Relaxed structures: Ag2Cu4Pt

A uniaxial stress strained Ag2Cu4Pt along [100]. Positive strain is tensile. Indices refer to the conventional cell of the ordered crystal (Imm2). The atoms and the rest of the lattice relaxed, so that the only stress is the imposed one.

Ag2Cu4Pt (Imm2), relaxed in PBEsol (VASP):
{"group": "Imm2", "cell": {"a": 2.74, "b": 3.588, "c": 19.194}, "sites": [["Ag", "2a", 0, 0, 0.1409], ["Ag", "2a", 0, 0, 0.9946], ["Cu", "2a", 0, 0, 0.2923], ["Cu", "2a", 0, 0, 0.4208], ["Cu", "2a", 0, 0, 0.5691], ["Cu", "2a", 0, 0, 0.8577], ["Pt", "2a", 0, 0, 0.7246]]}

Ag2Cu4Pt (Imm2), +1.2% uniaxial strain along [100], relaxed in r2SCAN (VASP):
{"group": "Imm2", "cell": {"a": 2.795, "b": 3.557, "c": 19.457}, "sites": [["Ag", "2a", 0, 0, 0.1409], ["Ag", "2a", 0, 0, 0.9943], ["Cu", "2a", 0, 0, 0.2928], ["Cu", "2a", 0, 0, 0.4198], ["Cu", "2a", 0, 0, 0.5689], ["Cu", "2a", 0, 0, 0.8577], ["Pt", "2a", 0, 0, 0.7256]]}

Ag2Cu4Pt (Imm2), +1.2% uniaxial strain along [100], relaxed in PBEsol (VASP):
{"group": "Imm2", "cell": {"a": 2.773, "b": 3.547, "c": 19.235}, "sites": [["Ag", "2a", 0, 0, 0.1409], ["Ag", "2a", 0, 0, 0.9946], ["Cu", "2a", 0, 0, 0.2924], ["Cu", "2a", 0, 0, 0.4207], ["Cu", "2a", 0, 0, 0.5691], ["Cu", "2a", 0, 0, 0.8577], ["Pt", "2a", 0, 0, 0.7247]]}

Ag2Cu4Pt (Imm2), +2.4% uniaxial strain along [100], relaxed in r2SCAN (VASP):
{"group": "Imm2", "cell": {"a": 2.829, "b": 3.482, "c": 19.656}, "sites": [["Ag", "2a", 0, 0, 0.1408], ["Ag", "2a", 0, 0, 0.9941], ["Cu", "2a", 0, 0, 0.2934], ["Cu", "2a", 0, 0, 0.4194], ["Cu", "2a", 0, 0, 0.5686], ["Cu", "2a", 0, 0, 0.8576], ["Pt", "2a", 0, 0, 0.7261]]}

Ag2Cu4Pt (Imm2), +2.4% uniaxial strain along [100], relaxed in PBEsol (VASP):
{"group": "Imm2", "cell": {"a": 2.806, "b": 3.494, "c": 19.331}, "sites": [["Ag", "2a", 0, 0, 0.1408], ["Ag", "2a", 0, 0, 0.9945], ["Cu", "2a", 0, 0, 0.2927], ["Cu", "2a", 0, 0, 0.4205], ["Cu", "2a", 0, 0, 0.569], ["Cu", "2a", 0, 0, 0.8576], ["Pt", "2a", 0, 0, 0.7249]]}

Ag2Cu4Pt (Imm2), +3.6% uniaxial strain along [100], relaxed in r2SCAN (VASP):
{"group": "Imm2", "cell": {"a": 2.862, "b": 3.368, "c": 20.059}, "sites": [["Ag", "2a", 0, 0, 0.1406], ["Ag", "2a", 0, 0, 0.9937], ["Cu", "2a", 0, 0, 0.2944], ["Cu", "2a", 0, 0, 0.4187], ["Cu", "2a", 0, 0, 0.5682], ["Cu", "2a", 0, 0, 0.8575], ["Pt", "2a", 0, 0, 0.7269]]}

Ag2Cu4Pt (Imm2), +3.6% uniaxial strain along [100], relaxed in PBEsol (VASP):
{"group": "Imm2", "cell": {"a": 2.839, "b": 3.399, "c": 19.629}, "sites": [["Ag", "2a", 0, 0, 0.1406], ["Ag", "2a", 0, 0, 0.9942], ["Cu", "2a", 0, 0, 0.2935], ["Cu", "2a", 0, 0, 0.4199], ["Cu", "2a", 0, 0, 0.5687], ["Cu", "2a", 0, 0, 0.8576], ["Pt", "2a", 0, 0, 0.7255]]}

Ag2Cu4Pt (Imm2), +3.6% uniaxial strain along [100], other dimensions held, relaxed in r2SCAN (VASP):
{"group": "Imm2", "cell": {"a": 2.862, "b": 3.602, "c": 19.4}, "sites": [["Ag", "2a", 0, 0, 0.1414], ["Ag", "2a", 0, 0, 0.9945], ["Cu", "2a", 0, 0, 0.2918], ["Cu", "2a", 0, 0, 0.4199], ["Cu", "2a", 0, 0, 0.5696], ["Cu", "2a", 0, 0, 0.8575], ["Pt", "2a", 0, 0, 0.7254]]}

Ag2Cu4Pt (Imm2), +3.6% uniaxial strain along [100], other dimensions held, relaxed in PBEsol (VASP):
{"group": "Imm2", "cell": {"a": 2.839, "b": 3.589, "c": 19.194}, "sites": [["Ag", "2a", 0, 0, 0.1415], ["Ag", "2a", 0, 0, 0.9948], ["Cu", "2a", 0, 0, 0.2914], ["Cu", "2a", 0, 0, 0.4208], ["Cu", "2a", 0, 0, 0.5698], ["Cu", "2a", 0, 0, 0.8574], ["Pt", "2a", 0, 0, 0.7244]]}
